Relaxed structures: Mg2HgZn2S5

In Mg2HgZn2S5, every S atom was replaced by Se or Te. Each began in the structure of Mg2HgZn2S5, and the atoms and the lattice relaxed within its symmetry.

Mg2HgZn2S5 (R3m), relaxed in r2SCAN:
{"group": "R3m", "cell": {"a": 3.955, "c": 48.791}, "sites": [["Hg", "3a", 0, 0, 0.5316], ["Mg", "3a", 0, 0, 0.1299], ["Mg", "3a", 0, 0, 0.2707], ["S", "3a", 0, 0, 0.0796], ["S", "3a", 0, 0, 0.2206], ["S", "3a", 0, 0, 0.4798], ["S", "3a", 0, 0, 0.6834], ["S", "3a", 0, 0, 0.9543], ["Zn", "3a", 0, 0, 0.0022], ["Zn", "3a", 0, 0, 0.7313]]}

Mg2HgZn2S5 (R3m), relaxed in PBEsol:
{"group": "R3m", "cell": {"a": 3.937, "c": 48.517}, "sites": [["Hg", "3a", 0, 0, 0.4683], ["Mg", "3a", 0, 0, 0.7294], ["Mg", "3a", 0, 0, 0.8701], ["S", "3a", 0, 0, 0.0455], ["S", "3a", 0, 0, 0.3166], ["S", "3a", 0, 0, 0.5199], ["S", "3a", 0, 0, 0.7798], ["S", "3a", 0, 0, 0.9206], ["Zn", "3a", 0, 0, 0.2687], ["Zn", "3a", 0, 0, 0.9977]]}

Mg2HgZn2Se5 (R3m), relaxed in PBEsol:
{"group": "R3m", "cell": {"a": 4.133, "c": 50.922}, "sites": [["Hg", "3a", 0, 0, 0.468], ["Mg", "3a", 0, 0, 0.7297], ["Mg", "3a", 0, 0, 0.8699], ["Se", "3a", 0, 0, 0.0458], ["Se", "3a", 0, 0, 0.3167], ["Se", "3a", 0, 0, 0.5195], ["Se", "3a", 0, 0, 0.7802], ["Se", "3a", 0, 0, 0.9205], ["Zn", "3a", 0, 0, 0.2686], ["Zn", "3a", 0, 0, 0.9978]]}

Mg2HgZn2Te5 (R3m), relaxed in r2SCAN:
{"group": "R3m", "cell": {"a": 4.479, "c": 55.273}, "sites": [["Hg", "3a", 0, 0, 0.4676], ["Mg", "3a", 0, 0, 0.7305], ["Mg", "3a", 0, 0, 0.8694], ["Te", "3a", 0, 0, 0.0461], ["Te", "3a", 0, 0, 0.3167], ["Te", "3a", 0, 0, 0.5186], ["Te", "3a", 0, 0, 0.7811], ["Te", "3a", 0, 0, 0.9202], ["Zn", "3a", 0, 0, 0.2685], ["Zn", "3a", 0, 0, 0.998]]}

Mg2HgZn2Te5 (R3m), relaxed in PBEsol:
{"group": "R3m", "cell": {"a": 4.447, "c": 54.94}, "sites": [["Hg", "3a", 0, 0, 0.5325], ["Mg", "3a", 0, 0, 0.1304], ["Mg", "3a", 0, 0, 0.2694], ["Te", "3a", 0, 0, 0.0795], ["Te", "3a", 0, 0, 0.2187], ["Te", "3a", 0, 0, 0.4816], ["Te", "3a", 0, 0, 0.6833], ["Te", "3a", 0, 0, 0.9542], ["Zn", "3a", 0, 0, 0.0022], ["Zn", "3a", 0, 0, 0.7314]]}

Mg2HgZn2Se5 (R3m), held on the lattice of Mg2HgZn2S5, relaxed in r2SCAN:
{"group": "R3m", "cell": {"a": 3.955, "c": 48.794}, "sites": [["Hg", "3a", 0, 0, 0.4689], ["Mg", "3a", 0, 0, 0.7293], ["Mg", "3a", 0, 0, 0.8702], ["Se", "3a", 0, 0, 0.0458], ["Se", "3a", 0, 0, 0.3166], ["Se", "3a", 0, 0, 0.5204], ["Se", "3a", 0, 0, 0.7792], ["Se", "3a", 0, 0, 0.9204], ["Zn", "3a", 0, 0, 0.2682], ["Zn", "3a", 0, 0, 0.9975]]}

Mg2HgZn2Se5 (R3m), held on the lattice of Mg2HgZn2S5, relaxed in PBEsol:
{"group": "R3m", "cell": {"a": 3.937, "c": 48.517}, "sites": [["Hg", "3a", 0, 0, 0.4688], ["Mg", "3a", 0, 0, 0.7294], ["Mg", "3a", 0, 0, 0.8704], ["Se", "3a", 0, 0, 0.0456], ["Se", "3a", 0, 0, 0.3166], ["Se", "3a", 0, 0, 0.5203], ["Se", "3a", 0, 0, 0.7794], ["Se", "3a", 0, 0, 0.9206], ["Zn", "3a", 0, 0, 0.2682], ["Zn", "3a", 0, 0, 0.9973]]}
